Computed properties of K4LiAg3Se4 (I-42m)

This crystal was built from KAgSe (P4/nmm) by replacing 25% of the Ag by Li in an ordered pattern.

Method
We optimised the atoms and lattice with plane-wave PBEsol in VASP, keeping the symmetry. We then ran the hybrid HSE06 (VASP) on the result. For comparison we relaxed it with the machine-learned potential PET-MAD-S 1.6 and LDA (GPAW).

Computing times, on virtual CPUs of a shared Intel Xeon server
Method | k-points | One run
PBEsol (VASP) | 4×4×4 | not given
LDA (GPAW) | 4×4×4 | 3.1 min on 2 CPUs
HSE06 (VASP) | 2×2×2 | not given
PET-MAD-S 1.6 | n/a | under 1 s on 1 CPU
One run is the wall time to compute the 12-atom cell from scratch, at fixed geometry with those k-points, plus any analysis of its bands, orbitals and charges, which differs between methods.

Structure
data_K4LiAg3Se4
_symmetry_space_group_name_H-M 'I-42m'
_symmetry_Int_Tables_number 121
_cell_length_a 6.282
_cell_length_b 6.282
_cell_length_c 15.119
_cell_angle_alpha 90
_cell_angle_beta 90
_cell_angle_gamma 90
loop_
_atom_site_label
_atom_site_fract_x
_atom_site_fract_y
_atom_site_fract_z
K1 0.2446 0.2446 0.3302
Se1 0.2433 0.2433 0.1047
Li1 0 0 0
Ag1 0 0 0.5
Ag2 0 0.5 0

Stability
At 0 K, PBEsol finds no imaginary vibration at the zone centre. Its PBEsol energy of mixing from KAgSe and KLiSe in the P4/nmm structure is −5 meV/atom.

Properties
Property | PBEsol | HSE06 | PET-MAD-S 1.6 | LDA
Band gap (eV) | 0.78 | 1.86 | n/a | 0.76
Formation energy (eV/atom) | −0.797 | n/a | −0.965 | −0.826
Volume per atom (Å³) | 24.86 | n/a | 25.92 | 23.40
Bulk modulus (GPa) | 30 | n/a | 28 | n/a
Harmonic-mean electron mass (m_e) | 0.158 | n/a | n/a | n/a
Shear modulus (GPa) | 15 | n/a | 14 | n/a

In PBEsol the gap is direct in this ordered cell; the valence edge is mainly Se p and Ag d; the conduction edge is mainly Se s and Ag s.